Relaxed structures: NaF

Hydrostatic pressure was applied to NaF. The atoms and the lattice relaxed at each pressure.

NaF (Fm-3m), relaxed in r2SCAN+rVV10 (VASP):
{"group": "Fm-3m", "cell": {"a": 4.551}, "sites": [["F", "4b", 0, 0, 0.5], ["Na", "4a", 0, 0, 0]]}

NaF (Fm-3m), at 1.5 GPa, relaxed in r2SCAN+rVV10 (VASP):
{"group": "Fm-3m", "cell": {"a": 4.516}, "sites": [["F", "4b", 0, 0, 0.5], ["Na", "4a", 0, 0, 0]]}

NaF (Fm-3m), at 1.5 GPa, relaxed in LDA (CP2K):
{"group": "Fm-3m", "cell": {"a": 4.438}, "sites": [["F", "4b", 0, 0, 0.5], ["Na", "4a", 0, 0, 0]]}

NaF (Fm-3m), at 3 GPa, relaxed in r2SCAN+rVV10 (VASP):
{"group": "Fm-3m", "cell": {"a": 4.485}, "sites": [["F", "4b", 0, 0, 0.5], ["Na", "4a", 0, 0, 0]]}

NaF (Fm-3m), at 3 GPa, relaxed in LDA (CP2K):
{"group": "Fm-3m", "cell": {"a": 4.406}, "sites": [["F", "4b", 0, 0, 0.5], ["Na", "4a", 0, 0, 0]]}

NaF (Fm-3m), at 4.5 GPa, relaxed in r2SCAN+rVV10 (VASP):
{"group": "Fm-3m", "cell": {"a": 4.455}, "sites": [["F", "4b", 0, 0, 0.5], ["Na", "4a", 0, 0, 0]]}

NaF (Fm-3m), at 4.5 GPa, relaxed in LDA (CP2K):
{"group": "Fm-3m", "cell": {"a": 4.377}, "sites": [["F", "4b", 0, 0, 0.5], ["Na", "4a", 0, 0, 0]]}

NaF (Fm-3m), at 6 GPa, relaxed in PBEsol (VASP):
{"group": "Fm-3m", "cell": {"a": 4.482}, "sites": [["F", "4b", 0, 0, 0.5], ["Na", "4a", 0, 0, 0]]}

NaF (Fm-3m), at 6 GPa, relaxed in LDA (Quantum ESPRESSO):
{"group": "Fm-3m", "cell": {"a": 4.403}, "sites": [["F", "4b", 0, 0, 0.5], ["Na", "4a", 0, 0, 0]]}

NaF (Fm-3m), at 6 GPa, relaxed in r2SCAN+rVV10 (VASP):
{"group": "Fm-3m", "cell": {"a": 4.431}, "sites": [["F", "4b", 0, 0, 0.5], ["Na", "4a", 0, 0, 0]]}
